Relaxed structures: YZr3N4

In YZr3N4, every Y atom was replaced by La or Lu. Each began in the structure of YZr3N4, and the atoms and the lattice relaxed within its symmetry.

YZr3N4 (Pm-3m), relaxed in PBEsol (our DFT code):
{"group": "Pm-3m", "cell": {"a": 4.617}, "sites": [["N", "1b", 0.5, 0.5, 0.5], ["N", "3d", 0, 0, 0.5], ["Y", "1a", 0, 0, 0], ["Zr", "3c", 0, 0.5, 0.5]]}

YZr3N4 (Pm-3m), relaxed in WC (GPAW):
{"group": "Pm-3m", "cell": {"a": 4.614}, "sites": [["N", "1b", 0.5, 0.5, 0.5], ["N", "3d", 0, 0, 0.5], ["Y", "1a", 0, 0, 0], ["Zr", "3c", 0, 0.5, 0.5]]}

LuZr3N4 (Pm-3m), relaxed in WC (GPAW):
{"group": "Pm-3m", "cell": {"a": 4.579}, "sites": [["Lu", "1a", 0, 0, 0], ["N", "1b", 0.5, 0.5, 0.5], ["N", "3d", 0, 0, 0.5], ["Zr", "3c", 0, 0.5, 0.5]]}
